Relaxed structures: InAl2N3

One point defect at a time was put into InAl2N3: Al vacancy (site 2 of 4); In vacancy (site 1 of 2). The perfect cell has 36 atoms. Its lattice was held, and the atoms relaxed.

A neutral Al vacancy (site 2 of 4) in InAl2N3 (Cm), 36-atom cell, spin-polarized, relaxed in PBE (VASP):
35
Lattice="-1.9908 0 7.4844 -6.0295 -4.8814 -0.0403 6.0295 -4.8814 0.0403" pbc="T T T"
N 2.651 -6.544 0.75
N -3.347 -4.881 0.707
N 2.651 -3.219 0.75
N -0.114 -8.127 1.347
N -0.114 -1.636 1.347
N -0.09 -4.881 1.366
Al 0.937 -6.512 1.667
Al -5.103 -4.881 1.659
Al 0.937 -3.25 1.667
Al -1.972 -8.087 2.063
Al -1.937 -4.881 2.086
Al -1.972 -1.676 2.063
N 4.091 -4.881 2.966
N -2.083 -6.487 3.116
N -2.083 -3.276 3.116
N 1.345 -6.742 3.449
N 1.345 -3.021 3.449
N -4.612 -4.881 3.486
Al -3.73 -6.458 4.077
Al -3.73 -3.305 4.077
In -0.418 -6.48 4.536
In -6.541 -4.881 4.474
In -0.418 -3.283 4.536
N -0.6 -8.134 5.863
N -0.589 -4.881 5.901
N -0.6 -1.629 5.863
N -3.714 -6.488 5.982
N -3.714 -3.275 5.982
N 2.325 -4.881 6.332
In -2.532 -8.107 6.678
In -2.539 -4.881 6.725
In -2.532 -1.656 6.678
Al -5.273 -6.496 7.09
Al -5.273 -3.267 7.09
Al 0.717 -4.881 7.229

A neutral In vacancy (site 1 of 2) in InAl2N3 (Cm), 36-atom cell, spin-polarized, relaxed in PBE (VASP):
35
Lattice="-1.9908 0 7.4844 -6.0295 -4.8814 -0.0403 6.0295 -4.8814 0.0403" pbc="T T T"
N 2.683 -6.509 0.743
N -3.325 -4.86 0.71
N 2.704 -3.276 0.751
N -0.098 -8.137 1.367
N -0.098 -4.88 1.367
N -0.032 -1.627 1.462
Al -5.072 -4.874 1.649
Al 0.937 -6.509 1.676
Al 0.958 -3.262 1.689
Al -1.902 -1.627 2.017
Al -1.936 -8.14 2.084
Al -1.936 -4.877 2.084
N -2.124 -6.509 3.097
N 3.92 -4.894 3.111
N -2.109 -3.242 3.071
N 1.399 -6.509 3.499
N -4.612 -4.873 3.505
N 1.417 -3.263 3.545
Al -3.764 -3.218 4.023
Al -3.78 -6.509 4.076
Al 2.266 -4.917 4.064
In -0.493 -6.509 4.53
In -6.552 -4.883 4.502
In -0.523 -3.253 4.543
N -0.609 -8.129 5.887
N -0.609 -4.889 5.887
N -3.761 -3.263 5.921
N -0.523 -1.627 5.874
N -3.702 -6.509 6.006
N 2.268 -4.873 5.961
In -2.545 -8.223 6.727
In -2.545 -4.794 6.727
Al 0.777 -4.919 7.139
Al -5.253 -3.217 7.099
Al -5.261 -6.509 7.16
